Relaxed structures: MgTi3C

In MgTi3C, one Mg atom in 7 was replaced by Cu, Ag or Pb. All runs used one cell of 35 atoms, in which the atoms and the lattice relaxed.

MgTi3C (Pm-3m), relaxed in HISS:
{"group": "Pm-3m", "cell": {"a": 4.207}, "sites": [["C", "1b", 0.5, 0.5, 0.5], ["Mg", "1a", 0, 0, 0], ["Ti", "3c", 0, 0.5, 0.5]]}

MgTi3C (Pm-3m), relaxed in HSE06:
{"group": "Pm-3m", "cell": {"a": 4.223}, "sites": [["C", "1b", 0.5, 0.5, 0.5], ["Mg", "1a", 0, 0, 0], ["Ti", "3c", 0, 0.5, 0.5]]}

Cu substituting for Mg in MgTi3C (Pm-3m), 1 in 7, relaxed in r2SCAN:
{"group": "R-3", "cell": {"a": 15.82, "c": 7.326}, "sites": [["C", "3b", 0, 0, 0.5], ["C", "18f", 0.0476, 0.2383, 0.1669], ["Cu", "3a", 0, 0, 0], ["Mg", "18f", 0.0476, 0.239, 0.6627], ["Ti", "9e", 0, 0.5, 0], ["Ti", "18f", 0.0227, 0.1164, 0.3269], ["Ti", "18f", 0.0229, 0.617, 0.3375], ["Ti", "18f", 0.0692, 0.8609, 0.0008]]}

Cu substituting for Mg in MgTi3C (Pm-3m), 1 in 7, relaxed in PBEsol:
{"group": "R-3", "cell": {"a": 15.71, "c": 7.276}, "sites": [["C", "3b", 0, 0, 0.5], ["C", "18f", 0.0477, 0.2384, 0.1669], ["Cu", "3a", 0, 0, 0], ["Mg", "18f", 0.0475, 0.2391, 0.6621], ["Ti", "9e", 0, 0.5, 0], ["Ti", "18f", 0.0226, 0.1162, 0.3264], ["Ti", "18f", 0.0227, 0.6168, 0.3381], ["Ti", "18f", 0.0691, 0.8611, 0.001]]}

Cu substituting for Mg in MgTi3C (Pm-3m), 1 in 7, relaxed in HISS:
{"group": "R-3", "cell": {"a": 15.68, "c": 7.261}, "sites": [["C", "3b", 0, 0, 0.5], ["C", "18f", 0.0476, 0.2381, 0.1671], ["Cu", "3a", 0, 0, 0], ["Mg", "18f", 0.0476, 0.2389, 0.6634], ["Ti", "9e", 0, 0.5, 0], ["Ti", "18f", 0.023, 0.1169, 0.328], ["Ti", "18f", 0.023, 0.6172, 0.3368], ["Ti", "18f", 0.0697, 0.8603, 0.0005]]}

Cu substituting for Mg in MgTi3C (Pm-3m), 1 in 7, relaxed in HSE06:
{"group": "R-3", "cell": {"a": 15.74, "c": 7.289}, "sites": [["C", "3b", 0, 0, 0.5], ["C", "18f", 0.0476, 0.2382, 0.167], ["Cu", "3a", 0, 0, 0], ["Mg", "18f", 0.0476, 0.2389, 0.6634], ["Ti", "9e", 0, 0.5, 0], ["Ti", "18f", 0.0229, 0.1169, 0.3279], ["Ti", "18f", 0.0231, 0.6172, 0.3368], ["Ti", "18f", 0.0696, 0.8604, 0.0005]]}

Ag substituting for Mg in MgTi3C (Pm-3m), 1 in 7, relaxed in r2SCAN:
{"group": "R-3", "cell": {"a": 15.859, "c": 7.341}, "sites": [["Ag", "3a", 0, 0, 0], ["C", "3b", 0, 0, 0.5], ["C", "18f", 0.0476, 0.2382, 0.167], ["Mg", "18f", 0.0474, 0.2387, 0.6645], ["Ti", "9e", 0, 0.5, 0], ["Ti", "18f", 0.0233, 0.6175, 0.3358], ["Ti", "18f", 0.0234, 0.118, 0.3311], ["Ti", "18f", 0.0707, 0.8588, 0]]}

Ag substituting for Mg in MgTi3C (Pm-3m), 1 in 7, relaxed in PBEsol:
{"group": "R-3", "cell": {"a": 15.747, "c": 7.29}, "sites": [["Ag", "3a", 0, 0, 0], ["C", "3b", 0, 0, 0.5], ["C", "18f", 0.0476, 0.2383, 0.167], ["Mg", "18f", 0.0474, 0.2389, 0.664], ["Ti", "9e", 0, 0.5, 0], ["Ti", "18f", 0.0232, 0.6173, 0.3363], ["Ti", "18f", 0.0233, 0.1179, 0.3307], ["Ti", "18f", 0.0705, 0.8591, 0.0001]]}

Ag substituting for Mg in MgTi3C (Pm-3m), 1 in 7, relaxed in HISS:
{"group": "R-3", "cell": {"a": 15.714, "c": 7.275}, "sites": [["Ag", "3a", 0, 0, 0], ["C", "3b", 0, 0, 0.5], ["C", "18f", 0.0476, 0.2381, 0.1673], ["Mg", "18f", 0.0474, 0.2387, 0.6648], ["Ti", "9e", 0, 0.5, 0], ["Ti", "18f", 0.0233, 0.6174, 0.3357], ["Ti", "18f", 0.0235, 0.1184, 0.3321], ["Ti", "18f", 0.071, 0.8585, 0.9998]]}

Ag substituting for Mg in MgTi3C (Pm-3m), 1 in 7, relaxed in HSE06:
{"group": "R-3", "cell": {"a": 15.774, "c": 7.301}, "sites": [["Ag", "3a", 0, 0, 0], ["C", "3b", 0, 0, 0.5], ["C", "18f", 0.0476, 0.2381, 0.1672], ["Mg", "18f", 0.0474, 0.2387, 0.6648], ["Ti", "9e", 0, 0.5, 0], ["Ti", "18f", 0.0234, 0.6174, 0.3356], ["Ti", "18f", 0.0235, 0.1183, 0.3319], ["Ti", "18f", 0.071, 0.8586, 0.9997]]}

Pb substituting for Mg in MgTi3C (Pm-3m), 1 in 7, relaxed in r2SCAN:
{"group": "R-3", "cell": {"a": 15.886, "c": 7.356}, "sites": [["C", "3b", 0, 0, 0.5], ["C", "18f", 0.0477, 0.2384, 0.167], ["Mg", "18f", 0.0474, 0.2384, 0.6663], ["Pb", "3a", 0, 0, 0], ["Ti", "9e", 0, 0.5, 0], ["Ti", "18f", 0.0237, 0.6186, 0.334], ["Ti", "18f", 0.0239, 0.1198, 0.3359], ["Ti", "18f", 0.0719, 0.8564, 0]]}

Pb substituting for Mg in MgTi3C (Pm-3m), 1 in 7, relaxed in PBEsol:
{"group": "R-3", "cell": {"a": 15.774, "c": 7.305}, "sites": [["C", "3b", 0, 0, 0.5], ["C", "18f", 0.0477, 0.2385, 0.167], ["Mg", "18f", 0.0474, 0.2385, 0.6661], ["Pb", "3a", 0, 0, 0], ["Ti", "9e", 0, 0.5, 0], ["Ti", "18f", 0.0236, 0.6185, 0.3341], ["Ti", "18f", 0.0238, 0.1197, 0.3353], ["Ti", "18f", 0.0718, 0.8566, 0]]}

Pb substituting for Mg in MgTi3C (Pm-3m), 1 in 7, relaxed in HISS:
{"group": "R-3", "cell": {"a": 15.736, "c": 7.283}, "sites": [["C", "3b", 0, 0, 0.5], ["C", "18f", 0.0477, 0.2385, 0.1672], ["Mg", "18f", 0.0473, 0.2384, 0.6666], ["Pb", "3a", 0, 0, 0], ["Ti", "9e", 0, 0.5, 0], ["Ti", "18f", 0.0236, 0.6183, 0.3342], ["Ti", "18f", 0.0239, 0.1201, 0.3368], ["Ti", "18f", 0.072, 0.8562, 0]]}

Pb substituting for Mg in MgTi3C (Pm-3m), 1 in 7, relaxed in HSE06:
{"group": "R-3", "cell": {"a": 15.796, "c": 7.313}, "sites": [["C", "3b", 0, 0, 0.5], ["C", "18f", 0.0477, 0.2385, 0.1671], ["Mg", "18f", 0.0473, 0.2384, 0.6665], ["Pb", "3a", 0, 0, 0], ["Ti", "9e", 0, 0.5, 0], ["Ti", "18f", 0.0237, 0.6184, 0.3341], ["Ti", "18f", 0.0239, 0.12, 0.3365], ["Ti", "18f", 0.072, 0.8563, 0.9999]]}
